Crystal record: AgCu5Sn2 (Amm2)

The starting structure is that of Cu3Sn (P6_3/mmc), with 1/6 of the Cu replaced by Ag in one ordered arrangement.

The geometry is from PBEsol (our DFT code, 420 eV cutoff) under symmetry constraints. Values from the machine-learned potential PET-OMat-S follow a separate relaxation.

Computing times, on virtual CPUs of a shared Intel Xeon (Granite Rapids) server
Method | k-points | One run
PBEsol (our DFT code) | 9×8×8 | 1.8 min on 4 CPUs
LAK (VASP) | 9×8×8 | not given
PET-OMat-S | n/a | under 1 s on 1 CPU
One run is the wall time to compute the 8-atom cell from scratch, at fixed geometry with those k-points, plus any analysis of its bands, orbitals and charges, which differs between methods.

The density of states is a broadened average over interpolated bands, and can be 20% or more from the value at the Fermi level itself. The k-mesh alone can make changes of about 3% in the density of states, so its trend here is hardly resolved.

The crystal is orthorhombic (Amm2). Its primitive cell in fractional coordinates:
a, b, c = 4.303, 5.585, 5.585 Å; α, β, γ = 60.67°, 90°, 90°
Cu 0 0.3175 0.8333
Cu 0.5 0.1486 0.687
Cu 0 0.847 0.847
Cu 0 0.8333 0.3175
Cu 0.5 0.687 0.1486
Ag 0.5 0.1589 0.1589
Sn 0.5 0.6659 0.6659
Sn 0 0.3417 0.3417

At 0 K, PBEsol finds no imaginary vibration at the zone centre.

Property | PBEsol | PET-OMat-S
Formation energy (eV/atom) | 0.014 | 0.029
Bulk modulus (GPa) | 122 | 97
Density of states within 0.4 eV of E_F (states/eV per atom) | 0.26 | n/a
Shear modulus (GPa) | 40 | 30